Relaxed structures: Si5GeN8

A uniaxial stress strained Si5GeN8 along [010]. Positive strain is tensile. Indices refer to the conventional cell of the ordered crystal (Pm). On the hexagonal axes of the simpler crystal in which Ge and Si aren't told apart, [010] is of the type <0001>. The atoms and the rest of the lattice relaxed, so that the only stress is the imposed one.

Si5GeN8 (Pm), -2.4% uniaxial strain along [010], relaxed in PBEsol (VASP):
{"group": "Pm", "cell": {"a": 7.715, "b": 2.868, "c": 7.738, "beta": 119.82}, "sites": [["Ge", "1a", 0.2328, 0, 0.8268], ["N", "1a", 0.3342, 0, 0.3076], ["N", "1a", 0.337, 0, 0.6606], ["N", "1a", 0.6966, 0, 0.0267], ["N", "1a", 0.962, 0, 0.6597], ["N", "1b", 0.0271, 0.5, 0.3273], ["N", "1b", 0.3048, 0.5, 0.9853], ["N", "1b", 0.6664, 0.5, 0.3321], ["N", "1b", 0.6722, 0.5, 0.6994], ["Si", "1a", 0.1739, 0, 0.4053], ["Si", "1a", 0.5951, 0, 0.7672], ["Si", "1b", 0.4108, 0.5, 0.24], ["Si", "1b", 0.7663, 0.5, 0.1735], ["Si", "1b", 0.8208, 0.5, 0.5884]]}

Si5GeN8 (Pm), -1.2% uniaxial strain along [010], relaxed in PBEsol (VASP):
{"group": "Pm", "cell": {"a": 7.696, "b": 2.903, "c": 7.72, "beta": 119.8}, "sites": [["Ge", "1a", 0.2324, 0, 0.8272], ["N", "1a", 0.3343, 0, 0.3065], ["N", "1a", 0.337, 0, 0.6607], ["N", "1a", 0.6978, 0, 0.0278], ["N", "1a", 0.9607, 0, 0.6595], ["N", "1b", 0.0283, 0.5, 0.3274], ["N", "1b", 0.3034, 0.5, 0.9841], ["N", "1b", 0.6664, 0.5, 0.332], ["N", "1b", 0.672, 0.5, 0.7004], ["Si", "1a", 0.1738, 0, 0.4049], ["Si", "1a", 0.5957, 0, 0.7676], ["Si", "1b", 0.4103, 0.5, 0.2397], ["Si", "1b", 0.7669, 0.5, 0.1733], ["Si", "1b", 0.821, 0.5, 0.5889]]}

Si5GeN8 (Pm), +1.2% uniaxial strain along [010], relaxed in PBEsol (VASP):
{"group": "Pm", "cell": {"a": 7.66, "b": 2.974, "c": 7.683, "beta": 119.76}, "sites": [["Ge", "1a", 0.2314, 0, 0.828], ["N", "1a", 0.3345, 0, 0.3042], ["N", "1a", 0.337, 0, 0.6609], ["N", "1a", 0.7003, 0, 0.0301], ["N", "1a", 0.9581, 0, 0.6591], ["N", "1b", 0.0308, 0.5, 0.3276], ["N", "1b", 0.3007, 0.5, 0.9818], ["N", "1b", 0.6664, 0.5, 0.3318], ["N", "1b", 0.6718, 0.5, 0.7024], ["Si", "1a", 0.1737, 0, 0.404], ["Si", "1a", 0.5968, 0, 0.7684], ["Si", "1b", 0.4092, 0.5, 0.2389], ["Si", "1b", 0.7681, 0.5, 0.173], ["Si", "1b", 0.8213, 0.5, 0.5899]]}

Si5GeN8 (Pm), +2.4% uniaxial strain along [010], relaxed in PBEsol (VASP):
{"group": "Pm", "cell": {"a": 7.641, "b": 3.009, "c": 7.664, "beta": 119.74}, "sites": [["Ge", "1a", 0.2308, 0, 0.8283], ["N", "1a", 0.3345, 0, 0.303], ["N", "1a", 0.337, 0, 0.661], ["N", "1a", 0.7017, 0, 0.0312], ["N", "1a", 0.9567, 0, 0.6589], ["N", "1b", 0.032, 0.5, 0.3277], ["N", "1b", 0.2992, 0.5, 0.9806], ["N", "1b", 0.6664, 0.5, 0.3317], ["N", "1b", 0.6717, 0.5, 0.7034], ["Si", "1a", 0.1737, 0, 0.4035], ["Si", "1a", 0.5974, 0, 0.7689], ["Si", "1b", 0.4086, 0.5, 0.2384], ["Si", "1b", 0.7688, 0.5, 0.1729], ["Si", "1b", 0.8214, 0.5, 0.5904]]}

Si5GeN8 (Pm), +2.4% uniaxial strain along [010], other dimensions held, relaxed in PBEsol (VASP):
{"group": "Pm", "cell": {"a": 7.678, "b": 3.009, "c": 7.701, "beta": 119.78}, "sites": [["Ge", "1a", 0.2304, 0, 0.8274], ["N", "1a", 0.3343, 0, 0.3026], ["N", "1a", 0.337, 0, 0.6609], ["N", "1a", 0.7017, 0, 0.0315], ["N", "1a", 0.9564, 0, 0.6592], ["N", "1b", 0.0322, 0.5, 0.328], ["N", "1b", 0.2997, 0.5, 0.9802], ["N", "1b", 0.6664, 0.5, 0.3319], ["N", "1b", 0.6715, 0.5, 0.7035], ["Si", "1a", 0.1744, 0, 0.4035], ["Si", "1a", 0.5973, 0, 0.7695], ["Si", "1b", 0.4087, 0.5, 0.2376], ["Si", "1b", 0.7692, 0.5, 0.1738], ["Si", "1b", 0.8206, 0.5, 0.5904]]}
